Orthorhombic BaAg2SiS4 from first principles

This crystal was modelled from BaAu2SiSe4 (I222; itself a constructed crystal) by replacing Au by Ag, then replacing Se by S.

We optimised the atoms and lattice with plane-wave r2SCAN in our DFT code, keeping the symmetry. We then ran the hybrid PBE0 (VASP) on the result. For comparison we relaxed it with PBEsol (our DFT code) and the machine-learned potential SevenNet-0.

Computing times, on virtual CPUs of a shared AMD EPYC server
Method | k-points | One run
r2SCAN (our DFT code) | 5×5×5 | 61 s on 1 CPU
PBEsol (our DFT code) | 5×5×5 | 29 s on 1 CPU
mTASK (VASP) | 5×5×5 | not given
SCAN (GPAW) | 5×5×5 | not given
PBE0 (VASP) | 3×3×3 | not given
HSE06 (our DFT code) | 3×3×3 | 70 s on 1 CPU
HSE06 (VASP) | 3×3×3 | not given
SevenNet-0 | n/a | under 1 s on 1 CPU
One run is the wall time to compute the 8-atom cell from scratch, at fixed geometry with those k-points, plus any analysis of its bands, orbitals and charges, which differs between methods. Semilocal runs correct the energies, forces and stresses of HSE06 (our DFT code) and HSE06 (VASP) for a coarse k-mesh, and a single run's time leaves them out.

The PBE0 k-mesh misses a band edge, which was reached by a step of 0.39 eV along the r2SCAN bands. The formation energy's elemental references include the S8 molecule. PBE0 is a global hybrid on PBE. PBE0 typically makes a semiconductor's gap 0.5 eV too wide.

Property | r2SCAN | PBE0 | PBEsol | SevenNet-0
Band gap (eV) | 1.37 | 2.68 | 0.82 | n/a
Formation energy (eV/atom) | −1.091 | n/a | −0.941 | −0.925
Volume per atom (Å³) | 23.19 | n/a | 22.18 | 23.89
Bulk modulus (GPa) | n/a | n/a | 50 | 35
Harmonic-mean electron mass (m_e) | 0.283 | n/a | 0.257 | n/a
Harmonic-mean hole mass (m_e) | 0.46 | n/a | 0.40 | n/a
Shear modulus (GPa) | n/a | n/a | 19 | 14
Debye temperature from elasticity (K) | n/a | n/a | 236 | 203
Highest TO phonon at Γ (cm⁻¹) | 510 | n/a | 507 | 443

In r2SCAN the gap is indirect; the valence edge is mainly S p and Ag d; the conduction edge is mainly Ag s and S s.

A sample of this composition has been made, with a cell that fits I-42m (Sun et al., 2020).

At 0 K, r2SCAN finds no imaginary vibration at the zone centre. The hybrid HSE06 in our DFT code and the hybrid HSE06 in the program VASP relax the crystal into a higher symmetry, or very nearly so.

Orthorhombic, I222 (No. 23), with a = 6.690 Å, b = 6.922 Å, c = 8.011 Å
Si 2c (0, 0, 1/2)
S 8k (0.317, 0.318, 0.151)
Ba 2a (0, 0, 0)
Ag 4j (0, 1/2, 0.202)

Si has 4 S at 2.13 Å.